Relaxed structures: SnF2

The amount of Ge in SnF2 was varied, by putting it in place of one Sn atom (3-fold site) in cells of 48 and 24 atoms. In each cell the atoms and the lattice relaxed.

SnF2 (C2/c), relaxed in HSE06:
{"group": "C2/c", "cell": {"a": 13.58, "b": 5.172, "c": 14.07, "beta": 109.97}, "sites": [["F", "8f", 0.0283, 0.3216, 0.5881], ["F", "8f", 0.1168, 0.2103, 0.8192], ["F", "8f", 0.1757, 0.1535, 0.0367], ["F", "8f", 0.2422, 0.2334, 0.6955], ["Sn", "8f", 0.1202, 0.0077, 0.185], ["Sn", "8f", 0.1275, 0.4654, 0.9392]]}

SnF2 (C2/c), relaxed in r2SCAN:
{"group": "C2/c", "cell": {"a": 13.314, "b": 4.891, "c": 13.772, "beta": 109.57}, "sites": [["F", "8f", 0.0277, 0.3172, 0.5814], ["F", "8f", 0.1145, 0.2149, 0.8196], ["F", "8f", 0.1784, 0.1587, 0.0423], ["F", "8f", 0.2376, 0.2447, 0.6931], ["Sn", "8f", 0.1178, 0.0289, 0.1859], ["Sn", "8f", 0.1274, 0.4889, 0.9415]]}

Ge substituting for Sn (3-fold site) in SnF2 (C2/c), 6.25% Ge, relaxed in PBEsol:
48
Lattice="-6.4343 2.4764 -0.0159 6.4352 7.4316 0.031 -2.0821 -2.4969 -13.1609" pbc="T T T"
F -0.018 1.697 -12.618
F -0.075 6.639 -12.577
Sn -3.975 -0.059 -12.387
Sn -3.969 4.902 -12.405
F -1.962 -0.838 -12.06
F -1.944 4.16 -12.041
F -4.287 3.53 -10.824
F 2.118 5.956 -10.799
Sn -1.403 2.349 -10.692
Sn -1.377 7.294 -10.716
F -6.144 1.066 -10.588
F 0.294 3.575 -10.557
F -0.161 1.124 -9.183
F -0.156 6.033 -9.135
Sn -4.923 2.378 -9
Sn 1.488 4.773 -9.029
F -2.011 -1.37 -8.88
F -2.006 3.541 -8.933
F -4.356 4.159 -7.683
F 2.157 6.645 -7.657
Ge -2.438 -0.234 -7.41
Sn -2.326 4.895 -7.318
F -6.215 1.739 -7.112
F 0.118 4.144 -7.112
F 4.217 5.733 -6.191
F -2.176 3.209 -6.054
Sn 0.245 2.48 -5.795
Sn 0.284 7.503 -5.813
F -4.154 0.753 -5.367
F 2.291 3.238 -5.426
F -0.065 3.904 -4.229
F -0.139 8.869 -4.239
Sn -3.595 2.562 -4.15
Sn 2.837 5.031 -4.132
F -1.868 6.368 -4.013
F -1.875 1.419 -3.942
F -2.395 3.897 -2.578
F 4.016 6.355 -2.545
Sn -0.703 0.088 -2.437
Sn -0.682 5.051 -2.436
F -4.236 1.45 -2.337
F 2.234 3.915 -2.344
F -0.12 3.262 -1.104
F -0.144 8.176 -1.112
Sn 1.921 2.525 -0.746
Sn 1.9 7.465 -0.739
F -2.104 0.793 -0.53
F -2.066 5.725 -0.524

Ge substituting for Sn (3-fold site) in SnF2 (C2/c), 6.25% Ge, relaxed in r2SCAN:
48
Lattice="-6.6933 2.4431 0.0233 6.6822 7.3006 -0.0017 -2.0857 -2.4619 -12.945" pbc="T T T"
F 0.104 1.654 -12.385
F 0 6.5 -12.323
Sn -4.026 -0.07 -12.165
Sn -4 4.818 -12.181
F -2.103 -0.971 -11.927
F -2.058 3.959 -11.876
F -4.406 3.496 -10.605
F 2.228 5.834 -10.643
Sn -1.339 2.235 -10.494
Sn -1.352 7.123 -10.512
F -6.529 1.203 -10.425
F 0.199 3.641 -10.419
F 0.082 1.231 -8.992
F 0.066 6.062 -8.955
Sn -5.081 2.279 -8.855
Sn 1.555 4.642 -8.913
F -2.054 -1.301 -8.762
F -2.009 3.461 -8.795
F -4.358 3.937 -7.484
F 2.388 6.438 -7.496
Ge -2.518 -0.215 -7.293
Sn -2.403 4.778 -7.197
F -6.435 1.692 -7.029
F 0.101 4.05 -7.037
F 4.495 5.665 -6.121
F -2.171 3.156 -5.907
Sn 0.295 2.444 -5.702
Sn 0.323 7.388 -5.724
F 2.266 3.302 -5.395
F -4.423 0.872 -5.278
F -0.176 8.712 -4.16
F -0.083 3.804 -4.126
Sn 3.005 4.984 -4.071
Sn -3.689 2.573 -4.038
F -2.1 6.122 -3.99
F -2.12 1.245 -3.888
F 4.361 6.097 -2.464
Sn -0.755 0.133 -2.411
F -2.297 3.696 -2.45
Sn -0.726 5.014 -2.401
F -4.403 1.428 -2.297
F 2.354 3.83 -2.347
F 0.015 3.327 -1.036
F -0.037 8.139 -1.033
Sn 1.985 2.499 -0.737
Sn 1.943 7.353 -0.727
F -2.256 0.834 -0.561
F -2.184 5.67 -0.536

Ge substituting for Sn (3-fold site) in SnF2 (C2/c), 12.5% Ge, relaxed in HSE06:
24
Lattice="0.0101 -5.1137 -0.0258 -6.9204 2.5695 0.0616 -2.1057 2.4916 -13.1107" pbc="T T T"
F -6.9 -0.834 -12.497
Sn -4.012 -0.218 -12.319
F -2.078 -1.047 -12.055
F -4.505 -1.591 -10.823
Sn -8.176 -0.155 -10.607
F -6.652 1.213 -10.487
F -6.732 -1.326 -9.148
Sn -5.263 2.375 -8.998
F -2.045 -1.39 -8.912
F -4.326 -0.983 -7.639
Ge -2.556 -0.356 -7.425
F -6.543 1.747 -7.072
F -2.18 -1.771 -6.283
Sn -6.595 0.175 -5.739
F -4.638 0.847 -5.161
F -7.137 1.516 -4.202
Sn -3.77 -2.536 -4.093
F -2.164 -3.796 -3.922
F -2.428 -1.222 -2.498
Sn -0.842 0.05 -2.452
F -4.531 1.608 -2.277
F -6.904 0.857 -1.077
Sn -4.909 0.207 -0.716
F -2.294 0.885 -0.522

Ge substituting for Sn (3-fold site) in SnF2 (C2/c), 12.5% Ge, relaxed in PBEsol:
24
Lattice="0.0033 -4.9409 -0.0182 -6.4804 2.4746 -0.0059 -2.0885 2.4244 -13.1048" pbc="T T T"
F -6.544 -0.806 -12.546
Sn -3.952 -0.074 -12.36
F -1.953 -0.863 -12.034
F -4.301 -1.481 -10.815
Sn -7.843 -0.176 -10.673
F -6.201 1.1 -10.538
F -6.561 3.599 -9.137
Sn -4.96 2.279 -9
F -2.01 -1.361 -8.863
F -4.271 -0.815 -7.639
Ge -2.435 -0.26 -7.367
F -6.251 1.678 -7.12
F -2.204 -1.736 -6.202
Sn -6.208 0.034 -5.811
F -4.208 0.741 -5.322
F -6.63 1.439 -4.261
Sn -3.63 -2.395 -4.149
F -1.899 -3.524 -3.971
F -2.432 -1.065 -2.554
Sn -0.719 0.096 -2.444
F -4.278 1.467 -2.331
F -6.615 0.759 -1.115
Sn -4.563 0.051 -0.75
F -2.122 0.81 -0.542

Ge substituting for Sn (3-fold site) in SnF2 (C2/c), 12.5% Ge, relaxed in r2SCAN:
24
Lattice="0.0146 -4.8464 -0.023 -6.7498 2.4418 0.0354 -2.1008 2.3692 -12.8727" pbc="T T T"
F -6.711 -0.788 -12.248
Sn -3.965 -0.072 -12.126
F -2.061 -1.002 -11.874
F -4.434 -1.475 -10.636
Sn -8.045 -0.223 -10.411
F -6.574 1.233 -10.335
F -6.555 -1.175 -8.931
Sn -5.128 2.183 -8.847
F -2.06 -1.296 -8.742
F -4.282 -0.905 -7.427
Ge -2.509 -0.257 -7.237
F -6.499 1.624 -7.035
F -2.163 -1.706 -6.105
Sn -6.436 0.045 -5.688
F -4.506 0.875 -5.23
F -6.951 1.392 -4.141
Sn -3.705 -2.296 -4.037
F -2.15 1.221 -3.896
F -2.321 -1.198 -2.401
Sn -0.764 0.139 -2.414
F -4.45 1.449 -2.292
F -6.75 0.853 -0.991
Sn -4.763 0.08 -0.695
F -2.249 0.873 -0.584
